Relaxed structures: NaLi2F3

Hydrostatic pressure was applied to NaLi2F3. The atoms and the lattice relaxed at each pressure.

NaLi2F3 (Immm), at 1.5 GPa, relaxed in PBEsol:
{"group": "Immm", "cell": {"a": 2.924, "b": 4.317, "c": 8.929}, "sites": [["F", "2d", 0, 0.5, 0], ["F", "4j", 0, 0.5, 0.3139], ["Li", "4i", 0, 0, 0.3291], ["Na", "2a", 0, 0, 0]]}

NaLi2F3 (Immm), at 3 GPa, relaxed in PBEsol:
{"group": "Immm", "cell": {"a": 2.904, "b": 4.283, "c": 8.87}, "sites": [["F", "2d", 0, 0.5, 0], ["F", "4j", 0, 0.5, 0.3138], ["Li", "4i", 0, 0, 0.3296], ["Na", "2a", 0, 0, 0]]}

NaLi2F3 (Immm), at 4.5 GPa, relaxed in PBEsol:
{"group": "Immm", "cell": {"a": 2.885, "b": 4.253, "c": 8.816}, "sites": [["F", "2d", 0, 0.5, 0], ["F", "4j", 0, 0.5, 0.3138], ["Li", "4i", 0, 0, 0.33], ["Na", "2a", 0, 0, 0]]}

NaLi2F3 (Immm), at 6 GPa, relaxed in PBEsol:
{"group": "Immm", "cell": {"a": 2.868, "b": 4.226, "c": 8.766}, "sites": [["F", "2d", 0, 0.5, 0], ["F", "4j", 0, 0.5, 0.3137], ["Li", "4i", 0, 0, 0.3303], ["Na", "2a", 0, 0, 0]]}
